Relaxed structures: LiNbO3

A uniaxial stress strained LiNbO3 along [0001]. Positive strain is tensile. The atoms and the rest of the lattice relaxed, so that the only stress is the imposed one.

LiNbO3 (R3c), -1.2% uniaxial strain along [0001], relaxed in PBE (VASP):
{"group": "R3c", "cell": {"a": 5.201, "c": 13.834}, "sites": [["Li", "6a", 0, 0, 0.2191], ["Nb", "6a", 0, 0, 0.4997], ["O", "18b", 0.0091, 0.3808, 0.2698]]}

LiNbO3 (R3c), +1.2% uniaxial strain along [0001], relaxed in PBE (VASP):
{"group": "R3c", "cell": {"a": 5.171, "c": 14.17}, "sites": [["Li", "6a", 0, 0, 0.2823], ["Nb", "6a", 0, 0, 0.0003], ["O", "18b", 0.047, 0.3419, 0.0631]]}

LiNbO3 (R3c), +2.4% uniaxial strain along [0001], relaxed in PBE (VASP):
{"group": "R3c", "cell": {"a": 5.156, "c": 14.338}, "sites": [["Li", "6a", 0, 0, 0.283], ["Nb", "6a", 0, 0, 0.0004], ["O", "18b", 0.0468, 0.3417, 0.0628]]}

LiNbO3 (R3c), +2.4% uniaxial strain along [0001], other dimensions held, relaxed in PBE (VASP):
{"group": "R3c", "cell": {"a": 5.186, "c": 14.338}, "sites": [["Li", "6a", 0, 0, 0.2829], ["Nb", "6a", 0, 0, 0.0005], ["O", "18b", 0.049, 0.3411, 0.0628]]}
